Relaxed structures: K3Sb2Cl9

Biaxial strain was applied to K3Sb2Cl9 in the (0001) plane. Positive strain is tensile. The atoms and the rest of the lattice relaxed, so that the only stress is the imposed one.

K3Sb2Cl9 (P321), unstable to distortion according to a learned potential, relaxed in r2SCAN (VASP):
{"group": "P321", "cell": {"a": 7.524, "c": 9.213}, "sites": [["Cl", "3e", 0, 0.4095, 0], ["Cl", "6g", 0.1149, 0.7573, 0.6686], ["K", "1a", 0, 0, 0], ["K", "2d", "1/3", "2/3", 0.3634], ["Sb", "2d", "1/3", "2/3", 0.8228]]}

K3Sb2Cl9 (P321), -3% biaxial strain in the (0001) plane, relaxed in r2SCAN (VASP):
{"group": "P321", "cell": {"a": 7.295, "c": 9.413}, "sites": [["Cl", "3e", 0, 0.4209, 0], ["Cl", "6g", 0.1183, 0.7741, 0.6668], ["K", "1a", 0, 0, 0], ["K", "2d", "1/3", "2/3", 0.3697], ["Sb", "2d", "1/3", "2/3", 0.8178]]}

K3Sb2Cl9 (P321), -3% biaxial strain in the (0001) plane, relaxed in PBEsol (VASP):
{"group": "P321", "cell": {"a": 7.28, "c": 9.388}, "sites": [["Cl", "3e", 0, 0.4178, 0], ["Cl", "6g", 0.1107, 0.7641, 0.6688], ["K", "1a", 0, 0, 0], ["K", "2d", "1/3", "2/3", 0.3811], ["Sb", "2d", "1/3", "2/3", 0.8219]]}

K3Sb2Cl9 (P321), -1.5% biaxial strain in the (0001) plane, relaxed in r2SCAN (VASP):
{"group": "P321", "cell": {"a": 7.407, "c": 9.311}, "sites": [["Cl", "3e", 0, 0.4155, 0], ["Cl", "6g", 0.1167, 0.7662, 0.6677], ["K", "1a", 0, 0, 0], ["K", "2d", "1/3", "2/3", 0.366], ["Sb", "2d", "1/3", "2/3", 0.8201]]}

K3Sb2Cl9 (P321), -1.5% biaxial strain in the (0001) plane, relaxed in PBEsol (VASP):
{"group": "P321", "cell": {"a": 7.393, "c": 9.283}, "sites": [["Cl", "3e", 0, 0.4121, 0], ["Cl", "6g", 0.1091, 0.7557, 0.6696], ["K", "1a", 0, 0, 0], ["K", "2d", "1/3", "2/3", 0.3786], ["Sb", "2d", "1/3", "2/3", 0.8246]]}

K3Sb2Cl9 (P321), +1.5% biaxial strain in the (0001) plane, relaxed in r2SCAN (VASP):
{"group": "P321", "cell": {"a": 7.633, "c": 9.121}, "sites": [["Cl", "3e", 0, 0.404, 0], ["Cl", "6g", 0.1133, 0.7485, 0.6697], ["K", "1a", 0, 0, 0], ["K", "2d", "1/3", "2/3", 0.3617], ["Sb", "2d", "1/3", "2/3", 0.8259]]}

K3Sb2Cl9 (P321), +1.5% biaxial strain in the (0001) plane, relaxed in PBEsol (VASP):
{"group": "P321", "cell": {"a": 7.618, "c": 9.078}, "sites": [["Cl", "3e", 0, 0.4013, 0], ["Cl", "6g", 0.1072, 0.7391, 0.6714], ["K", "1a", 0, 0, 0], ["K", "2d", "1/3", "2/3", 0.3737], ["Sb", "2d", "1/3", "2/3", 0.8306]]}

K3Sb2Cl9 (P321), +3% biaxial strain in the (0001) plane, relaxed in r2SCAN (VASP):
{"group": "P321", "cell": {"a": 7.746, "c": 9.025}, "sites": [["Cl", "3e", 0, 0.3984, 0], ["Cl", "6g", 0.112, 0.7395, 0.6707], ["K", "1a", 0, 0, 0], ["K", "2d", "1/3", "2/3", 0.36], ["Sb", "2d", "1/3", "2/3", 0.8291]]}

K3Sb2Cl9 (P321), +3% biaxial strain in the (0001) plane, relaxed in PBEsol (VASP):
{"group": "P321", "cell": {"a": 7.731, "c": 8.976}, "sites": [["Cl", "3e", 0, 0.3957, 0], ["Cl", "6g", 0.1063, 0.7304, 0.6725], ["K", "1a", 0, 0, 0], ["K", "2d", "1/3", "2/3", 0.3728], ["Sb", "2d", "1/3", "2/3", 0.8342]]}

K3Sb2Cl9 (P321), +3% biaxial strain in the (0001) plane, other dimensions held, relaxed in r2SCAN (VASP):
{"group": "P321", "cell": {"a": 7.746, "c": 9.213}, "sites": [["Cl", "3e", 0, 0.3986, 0], ["Cl", "6g", 0.1095, 0.735, 0.6733], ["K", "1a", 0, 0, 0], ["K", "2d", "1/3", "2/3", 0.3679], ["Sb", "2d", "1/3", "2/3", 0.8303]]}

K3Sb2Cl9 (P321), +3% biaxial strain in the (0001) plane, other dimensions held, relaxed in PBEsol (VASP):
{"group": "P321", "cell": {"a": 7.731, "c": 9.183}, "sites": [["Cl", "3e", 0, 0.3965, 0], ["Cl", "6g", 0.1039, 0.7257, 0.6755], ["K", "1a", 0, 0, 0], ["K", "2d", "1/3", "2/3", 0.3825], ["Sb", "2d", "1/3", "2/3", 0.8355]]}
